Relaxed structures: HfZrSi2O8

In HfZrSi2O8, a fraction x of the Hf atoms was replaced by Ti. Every composition used one cell of 24 atoms with 2 of these sites, and the atoms and the lattice relaxed.

TiZrSi2O8 (I-4), relaxed in PBE:
{"group": "I-4", "cell": {"a": 4.683, "c": 10.506}, "sites": [["O", "8g", 0.1634, 0.2409, 0.6707], ["O", "8g", 0.174, 0.7338, 0.0733], ["Si", "2a", 0, 0, 0], ["Si", "2d", 0, 0.5, 0.75], ["Ti", "2b", 0, 0, 0.5], ["Zr", "2c", 0, 0.5, 0.25]]}
